Relaxed structures: RuAl

In RuAl, one Ru atom in 16 was replaced by As, Nb or Ta. All runs used one cell of 32 atoms, in which the atoms and the lattice relaxed.

As substituting for Ru in RuAl (Pm-3m), 1 in 16, relaxed in r2SCAN:
{"group": "Fm-3m", "cell": {"a": 11.968}, "sites": [["Al", "32f", 0.1244, 0.1244, 0.3756], ["Al", "32f", 0.1316, 0.1316, 0.1316], ["As", "4a", 0, 0, 0], ["Ru", "4b", 0, 0, 0.5], ["Ru", "8c", 0.25, 0.25, 0.25], ["Ru", "24d", 0, 0.25, 0.25], ["Ru", "24e", 0, 0, 0.2441]]}

As substituting for Ru in RuAl (Pm-3m), 1 in 16, relaxed in PBEsol:
{"group": "Fm-3m", "cell": {"a": 11.942}, "sites": [["Al", "32f", 0.1243, 0.1243, 0.3757], ["Al", "32f", 0.131, 0.131, 0.131], ["As", "4a", 0, 0, 0], ["Ru", "4b", 0, 0, 0.5], ["Ru", "8c", 0.25, 0.25, 0.25], ["Ru", "24d", 0, 0.25, 0.25], ["Ru", "24e", 0, 0, 0.2444]]}

As substituting for Ru in RuAl (Pm-3m), 1 in 16, relaxed in HSE06:
{"group": "Fm-3m", "cell": {"a": 11.929}, "sites": [["Al", "32f", 0.1245, 0.1245, 0.3755], ["Al", "32f", 0.1329, 0.1329, 0.1329], ["As", "4a", 0, 0, 0], ["Ru", "4b", 0, 0, 0.5], ["Ru", "8c", 0.25, 0.25, 0.25], ["Ru", "24d", 0, 0.25, 0.25], ["Ru", "24e", 0, 0, 0.2418]]}

As substituting for Ru in RuAl (Pm-3m), 1 in 16, relaxed in HISS:
{"group": "Fm-3m", "cell": {"a": 11.886}, "sites": [["Al", "32f", 0.1245, 0.1245, 0.3755], ["Al", "32f", 0.1333, 0.1333, 0.1333], ["As", "4a", 0, 0, 0], ["Ru", "4b", 0, 0, 0.5], ["Ru", "8c", 0.25, 0.25, 0.25], ["Ru", "24d", 0, 0.25, 0.25], ["Ru", "24e", 0, 0, 0.2407]]}

Nb substituting for Ru in RuAl (Pm-3m), 1 in 16, relaxed in r2SCAN:
{"group": "Fm-3m", "cell": {"a": 11.996}, "sites": [["Al", "32f", 0.124, 0.124, 0.376], ["Al", "32f", 0.1322, 0.1322, 0.1322], ["Nb", "4a", 0, 0, 0], ["Ru", "4b", 0, 0, 0.5], ["Ru", "8c", 0.25, 0.25, 0.25], ["Ru", "24d", 0, 0.25, 0.25], ["Ru", "24e", 0, 0, 0.2391]]}

Nb substituting for Ru in RuAl (Pm-3m), 1 in 16, relaxed in PBEsol:
{"group": "Fm-3m", "cell": {"a": 11.967}, "sites": [["Al", "32f", 0.1239, 0.1239, 0.3761], ["Al", "32f", 0.1316, 0.1316, 0.1316], ["Nb", "4a", 0, 0, 0], ["Ru", "4b", 0, 0, 0.5], ["Ru", "8c", 0.25, 0.25, 0.25], ["Ru", "24d", 0, 0.25, 0.25], ["Ru", "24e", 0, 0, 0.2397]]}

Nb substituting for Ru in RuAl (Pm-3m), 1 in 16, relaxed in HSE06:
{"group": "Fm-3m", "cell": {"a": 11.959}, "sites": [["Al", "32f", 0.1245, 0.1245, 0.3755], ["Al", "32f", 0.1333, 0.1333, 0.1333], ["Nb", "4a", 0, 0, 0], ["Ru", "4b", 0, 0, 0.5], ["Ru", "8c", 0.25, 0.25, 0.25], ["Ru", "24d", 0, 0.25, 0.25], ["Ru", "24e", 0, 0, 0.2368]]}

Nb substituting for Ru in RuAl (Pm-3m), 1 in 16, relaxed in HISS:
{"group": "Fm-3m", "cell": {"a": 11.916}, "sites": [["Al", "32f", 0.1245, 0.1245, 0.3755], ["Al", "32f", 0.1336, 0.1336, 0.1336], ["Nb", "4a", 0, 0, 0], ["Ru", "4b", 0, 0, 0.5], ["Ru", "8c", 0.25, 0.25, 0.25], ["Ru", "24d", 0, 0.25, 0.25], ["Ru", "24e", 0, 0, 0.2368]]}

Ta substituting for Ru in RuAl (Pm-3m), 1 in 16, relaxed in r2SCAN:
{"group": "Fm-3m", "cell": {"a": 11.994}, "sites": [["Al", "32f", 0.1239, 0.1239, 0.3761], ["Al", "32f", 0.1322, 0.1322, 0.1322], ["Ru", "4b", 0, 0, 0.5], ["Ru", "8c", 0.25, 0.25, 0.25], ["Ru", "24d", 0, 0.25, 0.25], ["Ru", "24e", 0, 0, 0.2382], ["Ta", "4a", 0, 0, 0]]}

Ta substituting for Ru in RuAl (Pm-3m), 1 in 16, relaxed in PBEsol:
{"group": "Fm-3m", "cell": {"a": 11.967}, "sites": [["Al", "32f", 0.1238, 0.1238, 0.3762], ["Al", "32f", 0.1318, 0.1318, 0.1318], ["Ru", "4b", 0, 0, 0.5], ["Ru", "8c", 0.25, 0.25, 0.25], ["Ru", "24d", 0, 0.25, 0.25], ["Ru", "24e", 0, 0, 0.2387], ["Ta", "4a", 0, 0, 0]]}

Ta substituting for Ru in RuAl (Pm-3m), 1 in 16, relaxed in r2SCAN+SOC:
{"group": "Fm-3m", "cell": {"a": 11.994}, "sites": [["Al", "32f", 0.124, 0.124, 0.376], ["Al", "32f", 0.1323, 0.1323, 0.1323], ["Ru", "4b", 0, 0, 0.5], ["Ru", "8c", 0.25, 0.25, 0.25], ["Ru", "24d", 0, 0.25, 0.25], ["Ru", "24e", 0, 0, 0.238], ["Ta", "4a", 0, 0, 0]]}

Ta substituting for Ru in RuAl (Pm-3m), 1 in 16, relaxed in HSE06:
{"group": "Fm-3m", "cell": {"a": 11.959}, "sites": [["Al", "32f", 0.1245, 0.1245, 0.3755], ["Al", "32f", 0.1334, 0.1334, 0.1334], ["Ru", "4b", 0, 0, 0.5], ["Ru", "8c", 0.25, 0.25, 0.25], ["Ru", "24d", 0, 0.25, 0.25], ["Ru", "24e", 0, 0, 0.2361], ["Ta", "4a", 0, 0, 0]]}

Ta substituting for Ru in RuAl (Pm-3m), 1 in 16, relaxed in HISS:
{"group": "Fm-3m", "cell": {"a": 11.915}, "sites": [["Al", "32f", 0.1245, 0.1245, 0.3755], ["Al", "32f", 0.1336, 0.1336, 0.1336], ["Ru", "4b", 0, 0, 0.5], ["Ru", "8c", 0.25, 0.25, 0.25], ["Ru", "24d", 0, 0.25, 0.25], ["Ru", "24e", 0, 0, 0.2362], ["Ta", "4a", 0, 0, 0]]}
